Crystal record: HgZnSn2Sb4 (Aem2)

This crystal was modelled from HgZnSn2Sb4 (I-4) by rearranging the Sn and Hg atoms into a pattern of space group Aem2.

r2SCAN: meta-GGA DFT (VASP), gave the structure
HSE06: hybrid DFT (VASP), at the r2SCAN geometry
PBEsol: plane-wave DFT (VASP), relaxed for itself
MACE-MPA-0: machine-learned potential, relaxed for itself

Computing times, on virtual CPUs of a shared AMD EPYC server
Method | k-points | One run
r2SCAN (VASP) | 4×4×4 | not given
r2SCAN (GPAW) | 4×4×4 | 28 min on 8 CPUs
PBEsol (VASP) | 4×4×4 | not given
HSE06 (VASP) | 4×4×4 | not given
MACE-MPA-0 | n/a | under 1 s on 1 CPU
One run is the wall time to compute the 16-atom cell from scratch, at fixed geometry with those k-points, plus any analysis of its bands, orbitals and charges, which differs between methods. HSE06 (VASP) takes its exact exchange from every second k-point along each axis.

HSE06 tends to make a metal's bands too wide and its moments too large, so a GGA is often nearer to measurement. The density of states is a broadened average over interpolated bands, and can be 20% or more from the value at the Fermi level itself.

data_HgZnSn2Sb4
_symmetry_space_group_name_H-M 'Aem2'
_symmetry_Int_Tables_number 39
_cell_length_a 9.09
_cell_length_b 9.084
_cell_length_c 12.93
_cell_angle_alpha 90
_cell_angle_beta 90
_cell_angle_gamma 90
loop_
_atom_site_label
_atom_site_fract_x
_atom_site_fract_y
_atom_site_fract_z
Zn1 0.7487 0.25 0.2506
Sn1 0 0 0.4912
Hg1 0.5 0 0.0094
Sn2 0.2545 0.25 0.2492
Sb1 0.0122 0.25 0.6279
Sb2 0.5145 0.25 0.1308
Sb3 0.7411 0.0126 0.3704

At 0 K, MACE-MPA-0 finds no imaginary vibration in a supercell of 64 atoms. In r2SCAN another ordering, of space group C2, lies 18 meV/atom lower.

Property | r2SCAN | HSE06 | PBEsol | MACE-MPA-0
Formation energy (eV/atom) | −0.026 | n/a | 0.033 | 0.013
Volume per atom (Å³) | 33.37 | n/a | 32.79 | 34.15
Bulk modulus (GPa) | n/a | n/a | n/a | 40
Density of states within 0.4 eV of E_F (states/eV per atom) | 0.11 | 0.06 | 0.15 | n/a

It has no band gap in r2SCAN. It has none in HSE06 either.